Crystal record: AgAuCdSiSe4 (I-4)

AgAuCdSiSe4 was derived from AgCuCdSiSe4 (I-4) by replacing Cu by Au.

VASP relaxed the cell in PBEsol, with PBE PAW potentials (Si, Se, Ag, Cd, Au), a 520 eV cutoff, Gaussian smearing of 0.02 eV. A copy was also relaxed with the hybrid HSE06 (VASP), the machine-learned potential PET-OMat-S and r2SCAN (VASP).

Computing times, on virtual CPUs of a shared Intel Xeon server
Method | k-points | One run
PBEsol (VASP) | 6×6×6 | 3.3 min on 1 CPU
r2SCAN (VASP) | 6×6×6 | 3.7 min on 8 CPUs
PBE0 (VASP) | 3×3×3 | 4.5 min on 16 CPUs
HSE06 (VASP) | 3×3×3 | 3.8 min on 16 CPUs
PET-OMat-S | n/a | under 1 s on 1 CPU
One run is the wall time to compute the 8-atom cell from scratch, at fixed geometry with those k-points, plus any analysis of its bands, orbitals and charges, which differs between methods. Semilocal runs correct the energies, forces and stresses of PBE0 (VASP) and HSE06 (VASP) for a coarse k-mesh, and a single run's time leaves them out.

A machine-learned potential finds that this structure, once disturbed, distorts and gains at least 6 meV per atom. The HSE06 k-mesh is coarse, which can put its gap about 0.1 eV off.

The crystal is tetragonal (I-4). Its primitive cell in POSCAR format:
AgAuCdSiSe4
1.0
-2.9181 2.9181 5.8532
2.9181 -2.9181 5.8532
2.9181 2.9181 -5.8532
Si Au Se Ag Cd
1 1 4 1 1
Direct
0.75 0.25 0.5
0.5 0.5 0
0.4089 0.9061 0.053
0.0939 0.1469 0.5028
0.8531 0.356 0.947
0.644 0.5911 0.4972
0 0 0
0.25 0.75 0.5

Cd has 4 Se at 2.67 Å; Si has 4 Se at 2.31 Å; Ag has 4 Se at 2.59 Å.

At 0 K, PBEsol finds a vibration that is very soft or unstable.

Property | PBEsol | HSE06 | PET-OMat-S | r2SCAN
Band gap (eV) | 0.00 | 0.98 | n/a | 0.36
Formation energy (eV/atom) | −0.253 | −0.395 | −0.297 | n/a
Volume per atom (Å³) | 24.92 | 25.59 | 26.34 | 25.51
Harmonic-mean electron mass (m_e) | n/a | 0.109 | n/a | n/a
Highest TO phonon at Γ (cm⁻¹) | 388 | n/a | 375 | 397

It has no band gap in PBEsol. PBE0 typically makes a semiconductor's gap 0.5 eV too wide. The hybrid PBE0 in the program VASP disagrees on the band gap, giving 1.60 eV.